Relaxed structures: V2Sn3Se10

Sheets with different numbers of layers were taken from layered V2Sn3Se10, stacked as in the bulk. Each sheet stands free in vacuum, and its atoms and in-plane lattice relaxed.

A sheet of V2Sn3Se10 (C2/m), 1 layer, spin-polarized, relaxed in r2SCAN+D3(BJ):
15
Lattice="3.6536 0 0 -1.8268 16.3422 0 0 0 16.3218" pbc="T T F"
Se 1.827 10.985 6.531
Se 0 14.171 6.481
Se 0 7.609 6.571
Se 0 1.313 6.736
Se 1.827 4.174 6.879
V 1.827 13.098 7.847
Sn 1.827 0 8.161
Sn 1.827 6.499 8.167
Sn 0 9.843 8.155
V 0 3.245 8.475
Se 0 12.168 9.443
Se 1.827 15.029 9.586
Se 1.827 2.171 9.84
Se 0 5.357 9.791
Se 1.827 8.733 9.751

A sheet of V2Sn3Se10 (C2/m), 1 layer, spin-polarized, relaxed in rVV10:
15
Lattice="3.7054 0 0 -1.8527 16.7729 0 0 0 16.3218" pbc="T T F"
Se 0 14.587 6.347
Se 0 7.86 6.51
Se 1.853 11.355 6.459
Se 0 1.543 6.799
Se 1.853 4.214 6.997
V 1.853 13.461 7.636
Sn 1.853 6.683 8.117
Sn 1.853 0 8.161
Sn 0 10.09 8.205
V 0 3.312 8.686
Se 0 12.559 9.324
Se 1.853 15.23 9.523
Se 1.853 8.913 9.812
Se 0 5.418 9.862
Se 1.853 2.186 9.974

A sheet of V2Sn3Se10 (C2/m), 2 layers, spin-polarized, relaxed in rVV10:
30
Lattice="3.7002 0 0 -1.8501 16.8591 0 0 0 22.1264" pbc="T T F"
Se 0 7.994 6.259
Se 0 1.547 6.551
Se 1.85 11.623 6.554
Se 0 14.473 6.644
Se 1.85 4.313 6.691
Sn 1.85 6.776 7.84
Sn 1.85 0.042 7.907
Sn 0 10.193 7.997
V 1.85 13.608 8.292
V 0 3.412 8.374
Se 0 5.502 9.584
Se 1.85 8.96 9.602
Se 0 12.478 9.626
Se 1.85 15.592 9.65
Se 1.85 2.342 9.692
Se 1.85 11.16 12.435
Se 0 1.024 12.501
Se 1.85 4.541 12.524
Se 0 7.999 12.542
Se 0 14.769 12.477
V 0 10.09 13.752
V 0 16.752 13.834
Sn 0 3.309 14.129
Sn 1.85 13.459 14.22
Sn 1.85 6.725 14.286
Se 1.85 9.188 15.435
Se 1.85 15.887 15.482
Se 1.85 1.879 15.573
Se 0 11.954 15.576
Se 0 5.507 15.867
